Relaxed structures: TiO2

Films of TiO2 with (100) faces were cut to different thicknesses. Each has the bulk's composition, and bare surfaces. The in-plane lattice was held at the bulk's, and all atoms relaxed.

The (100) surface of TiO2 (C2/m), 5.9 Å film, relaxed in PBE (Quantum ESPRESSO):
12
Lattice="3.7517 0 0 0 6.6141 0 0 0 17.5105" pbc="T T F"
O 0 2.608 6.708
O 0 5.915 6.708
Ti 0 0.892 7.545
Ti 0 4.199 7.545
O 1.876 1.057 8.051
O 1.876 4.364 8.051
O 0 0.458 9.459
O 0 3.765 9.459
Ti 1.876 0.622 9.966
Ti 1.876 3.929 9.966
O 1.876 2.213 10.803
O 1.876 5.52 10.803

The (100) surface of TiO2 (C2/m), 11.8 Å film, relaxed in PBE (Quantum ESPRESSO):
24
Lattice="3.7517 0 0 0 6.6141 0 0 0 23.3862" pbc="T T F"
O 0 2.573 6.623
O 0 6.154 6.965
Ti 0 4.222 7.372
O 1.876 4.342 7.748
Ti 0 1.091 7.807
O 1.876 1.342 8.419
O 0 3.602 9.186
Ti 1.876 3.832 9.684
O 0 0.648 9.835
Ti 1.876 0.661 10.324
O 1.876 5.389 10.429
O 1.876 2.508 11.022
O 1.876 0.52 12.365
O 1.876 4.254 12.958
Ti 1.876 2.367 13.062
O 0 2.381 13.551
Ti 1.876 5.811 13.702
O 0 6.041 14.2
O 1.876 1.687 14.967
Ti 0 1.937 15.579
O 1.876 5.3 15.638
Ti 0 5.42 16.015
O 0 3.488 16.421
O 0 0.455 16.764

The (100) surface of TiO2 (C2/m), 17.6 Å film, relaxed in PBE (Quantum ESPRESSO):
36
Lattice="3.7517 0 0 0 6.6141 0 0 0 29.262" pbc="T T F"
O 0 2.587 6.625
O 0 6.203 7.03
Ti 0 4.241 7.349
O 1.876 4.362 7.713
Ti 0 1.137 7.87
O 1.876 1.409 8.491
O 0 3.586 9.152
Ti 1.876 3.806 9.631
O 0 0.653 9.906
Ti 1.876 0.618 10.414
O 1.876 5.354 10.401
O 1.876 2.564 11.042
O 1.876 0.504 12.369
Ti 1.876 2.501 12.963
O 1.876 4.365 13.21
O 0 2.395 13.381
Ti 1.876 5.99 13.893
O 0 6.253 14.429
O 1.876 1.597 14.833
Ti 0 1.86 15.369
O 1.876 5.455 15.881
O 0 3.484 16.052
Ti 0 5.349 16.299
O 0 0.732 16.893
O 0 5.286 18.22
Ti 0 0.618 18.848
O 0 2.496 18.861
O 1.876 0.582 19.356
Ti 0 4.044 19.631
O 1.876 4.264 20.11
O 0 6.441 20.771
Ti 1.876 0.099 21.392
O 0 3.488 21.549
Ti 1.876 3.609 21.913
O 1.876 1.647 22.232
O 1.876 5.263 22.637
